Relaxed structures: LiCd2AlSe4

Hydrostatic pressure was applied to LiCd2AlSe4. The atoms and the lattice relaxed at each pressure.

LiCd2AlSe4 (I-4), at 2 GPa, relaxed in r2SCAN:
{"group": "I-4", "cell": {"a": 5.819, "c": 11.666}, "sites": [["Al", "2c", 0, 0.5, 0.25], ["Cd", "2b", 0, 0, 0.5], ["Cd", "2d", 0, 0.5, 0.75], ["Li", "2a", 0, 0, 0], ["Se", "8g", 0.2189, 0.2574, 0.1275]]}

LiCd2AlSe4 (I-4), at 2 GPa, relaxed in PBEsol:
{"group": "I-4", "cell": {"a": 5.77, "c": 11.623}, "sites": [["Al", "2c", 0, 0.5, 0.25], ["Cd", "2b", 0, 0, 0.5], ["Cd", "2d", 0, 0.5, 0.75], ["Li", "2a", 0, 0, 0], ["Se", "8g", 0.22, 0.2553, 0.1266]]}

LiCd2AlSe4 (I-4), at 4 GPa, relaxed in r2SCAN:
{"group": "I-4", "cell": {"a": 5.758, "c": 11.511}, "sites": [["Al", "2c", 0, 0.5, 0.25], ["Cd", "2b", 0, 0, 0.5], ["Cd", "2d", 0, 0.5, 0.75], ["Li", "2a", 0, 0, 0], ["Se", "8g", 0.2172, 0.2552, 0.1265]]}

LiCd2AlSe4 (I-4), at 4 GPa, relaxed in PBEsol:
{"group": "I-4", "cell": {"a": 5.708, "c": 11.474}, "sites": [["Al", "2c", 0, 0.5, 0.25], ["Cd", "2b", 0, 0, 0.5], ["Cd", "2d", 0, 0.5, 0.75], ["Li", "2a", 0, 0, 0], ["Se", "8g", 0.2182, 0.2531, 0.1256]]}

LiCd2AlSe4 (I-4), at 8 GPa, relaxed in r2SCAN:
{"group": "I-4", "cell": {"a": 5.662, "c": 11.246}, "sites": [["Al", "2c", 0, 0.5, 0.25], ["Cd", "2b", 0, 0, 0.5], ["Cd", "2d", 0, 0.5, 0.75], ["Li", "2a", 0, 0, 0], ["Se", "8g", 0.2146, 0.2518, 0.1249]]}

LiCd2AlSe4 (I-4), at 8 GPa, relaxed in PBEsol:
{"group": "I-4", "cell": {"a": 5.608, "c": 11.225}, "sites": [["Al", "2c", 0, 0.5, 0.25], ["Cd", "2b", 0, 0, 0.5], ["Cd", "2d", 0, 0.5, 0.75], ["Li", "2a", 0, 0, 0], ["Se", "8g", 0.2153, 0.2496, 0.1241]]}
